Crystal record: Sc2NiIn (P4/mmm)

The starting structure is a calculated one from the Alexandria database (agm003192412).

How was it computed?
r2SCAN: meta-GGA DFT (our DFT code), gave the structure
HSE06: hybrid DFT (our DFT code), at the r2SCAN geometry
PBEsol: plane-wave DFT (our DFT code), relaxed for itself
MACE-MPA-0: machine-learned potential, relaxed for itself

Computing times, on virtual CPUs of a shared AMD EPYC server
Method | k-points | One run
r2SCAN (our DFT code) | 12×12×5 | 28 s on 1 CPU
r2SCAN (VASP) | 12×12×5 | not given
PBEsol (our DFT code) | 12×12×5 | 18 s on 1 CPU
MS0 (VASP) | 12×12×5 | not given
r2SCAN (our DFT code, second run) | 12×12×5 | 18 s on 1 CPU
HSE06 (our DFT code) | 11×11×5 | 41 s on 4 CPUs
MACE-MPA-0 | n/a | under 1 s on 1 CPU
PBEsol+DMFT (w2dynamics) | 12×12×6 | not given
One run is the wall time to compute the 4-atom cell from scratch, at fixed geometry with those k-points, plus any analysis of its bands, orbitals and charges, which differs between methods. DMFT's k-points and times are for primitive cells, which can have fewer atoms, and one run covers its bands and all the iterations of its loop.

The properties listed below are for a state with no moment on Ni. The Fermi velocity is from interpolated bands, which at times puts it 10 to 20% too low. HSE06 tends to make a metal's bands too wide and its moments too large, so a GGA is often nearer to measurement. The density of states is a broadened average over interpolated bands, and can be 20% or more from the value at the Fermi level itself.

Where are the atoms?
data_Sc2NiIn
_symmetry_space_group_name_H-M 'P4/mmm'
_symmetry_Int_Tables_number 123
_cell_length_a 3.213
_cell_length_b 3.213
_cell_length_c 7.35
_cell_angle_alpha 90
_cell_angle_beta 90
_cell_angle_gamma 90
loop_
_atom_site_label
_atom_site_fract_x
_atom_site_fract_y
_atom_site_fract_z
Sc1 0 0 0.2076
Ni1 0.5 0.5 0
In1 0.5 0.5 0.5

What does the calculation predict?
Property | r2SCAN | HSE06 | PBEsol | MACE-MPA-0
Formation energy (eV/atom) | −0.529 | n/a | −0.510 | −0.472
Volume per atom (Å³) | 18.97 | n/a | 18.47 | 19.20
Bulk modulus (GPa) | n/a | n/a | 92 | 80
Density of states at E_F (states/eV per atom) | 0.58 | 0.44 | 0.67 | n/a
Mean Fermi velocity (10⁵ m/s) | 4.6 | 5.6 | 4.0 | n/a

It has no band gap in r2SCAN. It has none in HSE06 either. Dynamical mean-field theory (PBEsol+DMFT in w2dynamics; U = 8.5 eV and J = 0.93 eV on Ni d) describes the paramagnet at 600 K. Such results depend on U and J. The paramagnet is a Fermi liquid. It has a mass enhancement of 1.1 and no large unscreened d moment.

What is known of its stability?
At 0 K, PBEsol finds no imaginary vibration at the zone centre, though MACE-MPA-0 finds a vibration that is very soft or unstable.